Relaxed structures: V3Ga

Biaxial strain was applied to V3Ga in the (001) plane. Positive strain is tensile. The atoms and the rest of the lattice relaxed, so that the only stress is the imposed one.

V3Ga (Pm-3n), relaxed in optPBE-vdW (VASP):
{"group": "Pm-3n", "cell": {"a": 4.788}, "sites": [["Ga", "2a", 0, 0, 0], ["V", "6c", 0, 0.5, 0.25]]}

V3Ga (Pm-3n), relaxed in AM05 (SIESTA):
{"group": "Pm-3n", "cell": {"a": 4.736}, "sites": [["Ga", "2a", 0, 0, 0], ["V", "6c", 0, 0.5, 0.25]]}

V3Ga (Pm-3n), -3% biaxial strain in the (001) plane, relaxed in PBEsol (our DFT code):
{"group": "P4_2/mmc", "cell": {"a": 4.58, "c": 4.91}, "sites": [["Ga", "2c", 0, 0.5, 0], ["V", "2e", 0, 0, 0.25], ["V", "4k", 0.2327, 0.5, 0.5]]}

V3Ga (Pm-3n), -3% biaxial strain in the (001) plane, relaxed in LDA (VASP):
{"group": "P4_2/mmc", "cell": {"a": 4.536, "c": 4.872}, "sites": [["Ga", "2c", 0, 0.5, 0], ["V", "2e", 0, 0, 0.25], ["V", "4k", 0.232, 0.5, 0.5]]}

V3Ga (Pm-3n), -3% biaxial strain in the (001) plane, relaxed in r2SCAN (our DFT code):
{"group": "P4_2/mmc", "cell": {"a": 4.611, "c": 4.937}, "sites": [["Ga", "2c", 0, 0.5, 0], ["V", "2e", 0, 0, 0.25], ["V", "4k", 0.2338, 0.5, 0.5]]}

V3Ga (Pm-3n), -3% biaxial strain in the (001) plane, relaxed in HSE06 (our DFT code):
{"group": "P4_2/mmc", "cell": {"a": 4.594, "c": 4.993}, "sites": [["Ga", "2c", 0, 0.5, 0], ["V", "2e", 0, 0, 0.25], ["V", "4k", 0.225, 0.5, 0.5]]}

V3Ga (Pm-3n), -1.5% biaxial strain in the (001) plane, relaxed in PBEsol (our DFT code):
{"group": "P4_2/mmc", "cell": {"a": 4.651, "c": 4.831}, "sites": [["Ga", "2c", 0, 0.5, 0], ["V", "2e", 0, 0, 0.25], ["V", "4k", 0.2386, 0.5, 0.5]]}

V3Ga (Pm-3n), -1.5% biaxial strain in the (001) plane, relaxed in LDA (VASP):
{"group": "P4_2/mmc", "cell": {"a": 4.606, "c": 4.797}, "sites": [["Ga", "2c", 0, 0.5, 0], ["V", "2e", 0, 0, 0.25], ["V", "4k", 0.2365, 0.5, 0.5]]}

V3Ga (Pm-3n), -1.5% biaxial strain in the (001) plane, relaxed in r2SCAN (our DFT code):
{"group": "P4_2/mmc", "cell": {"a": 4.682, "c": 4.853}, "sites": [["Ga", "2c", 0, 0.5, 0], ["V", "2e", 0, 0, 0.25], ["V", "4k", 0.2407, 0.5, 0.5]]}

V3Ga (Pm-3n), -1.5% biaxial strain in the (001) plane, relaxed in HSE06 (our DFT code):
{"group": "P4_2/mmc", "cell": {"a": 4.665, "c": 4.935}, "sites": [["Ga", "2c", 0, 0.5, 0], ["V", "2e", 0, 0, 0.25], ["V", "4k", 0.2279, 0.5, 0.5]]}

V3Ga (Pm-3n), +1.5% biaxial strain in the (001) plane, relaxed in PBEsol (our DFT code):
{"group": "P4_2/mmc", "cell": {"a": 4.793, "c": 4.627}, "sites": [["Ga", "2c", 0, 0.5, 0], ["V", "2e", 0, 0, 0.25], ["V", "4k", 0.2608, 0.5, 0.5]]}

V3Ga (Pm-3n), +1.5% biaxial strain in the (001) plane, relaxed in LDA (VASP):
{"group": "P4_2/mmc", "cell": {"a": 4.746, "c": 4.575}, "sites": [["Ga", "2c", 0, 0.5, 0], ["V", "2e", 0, 0, 0.25], ["V", "4k", 0.2626, 0.5, 0.5]]}

V3Ga (Pm-3n), +1.5% biaxial strain in the (001) plane, relaxed in r2SCAN (our DFT code):
{"group": "P4_2/mmc", "cell": {"a": 4.825, "c": 4.661}, "sites": [["Ga", "2c", 0, 0.5, 0], ["V", "2e", 0, 0, 0.25], ["V", "4k", 0.2592, 0.5, 0.5]]}

V3Ga (Pm-3n), +1.5% biaxial strain in the (001) plane, relaxed in HSE06 (our DFT code):
{"group": "P4_2/mmc", "cell": {"a": 4.807, "c": 4.609}, "sites": [["Ga", "2c", 0, 0.5, 0], ["V", "2e", 0, 0, 0.25], ["V", "4k", 0.2641, 0.5, 0.5]]}

V3Ga (Pm-3n), +3% biaxial strain in the (001) plane, relaxed in PBEsol (our DFT code):
{"group": "P4_2/mmc", "cell": {"a": 4.864, "c": 4.574}, "sites": [["Ga", "2c", 0, 0.5, 0], ["V", "2e", 0, 0, 0.25], ["V", "4k", 0.2651, 0.5, 0.5]]}

V3Ga (Pm-3n), +3% biaxial strain in the (001) plane, relaxed in LDA (VASP):
{"group": "P4_2/mmc", "cell": {"a": 4.817, "c": 4.527}, "sites": [["Ga", "2c", 0, 0.5, 0], ["V", "2e", 0, 0, 0.25], ["V", "4k", 0.2663, 0.5, 0.5]]}

V3Ga (Pm-3n), +3% biaxial strain in the (001) plane, relaxed in optPBE-vdW (VASP):
{"group": "P4_2/mmc", "cell": {"a": 4.932, "c": 4.64}, "sites": [["Ga", "2c", 0, 0.5, 0], ["V", "2e", 0, 0, 0.25], ["V", "4k", 0.2647, 0.5, 0.5]]}

V3Ga (Pm-3n), +3% biaxial strain in the (001) plane, relaxed in r2SCAN (our DFT code):
{"group": "P4_2/mmc", "cell": {"a": 4.896, "c": 4.601}, "sites": [["Ga", "2c", 0, 0.5, 0], ["V", "2e", 0, 0, 0.25], ["V", "4k", 0.2643, 0.5, 0.5]]}

V3Ga (Pm-3n), +3% biaxial strain in the (001) plane, relaxed in HSE06 (our DFT code):
{"group": "P4_2/mmc", "cell": {"a": 4.879, "c": 4.559}, "sites": [["Ga", "2c", 0, 0.5, 0], ["V", "2e", 0, 0, 0.25], ["V", "4k", 0.2697, 0.5, 0.5]]}

V3Ga (Pm-3n), +3% biaxial strain in the (001) plane, relaxed in AM05 (SIESTA):
{"group": "P4_2/mmc", "cell": {"a": 4.878, "c": 4.592}, "sites": [["Ga", "2c", 0, 0.5, 0], ["V", "2e", 0, 0, 0.25], ["V", "4k", 0.2635, 0.5, 0.5]]}

V3Ga (Pm-3n), +3% biaxial strain in the (001) plane, other dimensions held, relaxed in PBEsol (our DFT code):
{"group": "P4_2/mmc", "cell": {"a": 4.864, "c": 4.722}, "sites": [["Ga", "2c", 0, 0.5, 0], ["V", "2e", 0, 0, 0.25], ["V", "4k", 0.2605, 0.5, 0.5]]}

V3Ga (Pm-3n), +3% biaxial strain in the (001) plane, other dimensions held, relaxed in LDA (VASP):
{"group": "P4_2/mmc", "cell": {"a": 4.817, "c": 4.676}, "sites": [["Ga", "2c", 0, 0.5, 0], ["V", "2e", 0, 0, 0.25], ["V", "4k", 0.2629, 0.5, 0.5]]}

V3Ga (Pm-3n), +3% biaxial strain in the (001) plane, other dimensions held, relaxed in r2SCAN (our DFT code):
{"group": "P4_2/mmc", "cell": {"a": 4.896, "c": 4.754}, "sites": [["Ga", "2c", 0, 0.5, 0], ["V", "2e", 0, 0, 0.25], ["V", "4k", 0.2589, 0.5, 0.5]]}

V3Ga (Pm-3n), +3% biaxial strain in the (001) plane, other dimensions held, relaxed in HSE06 (our DFT code):
{"group": "P4_2/mmc", "cell": {"a": 4.879, "c": 4.736}, "sites": [["Ga", "2c", 0, 0.5, 0], ["V", "2e", 0, 0, 0.25], ["V", "4k", 0.2629, 0.5, 0.5]]}
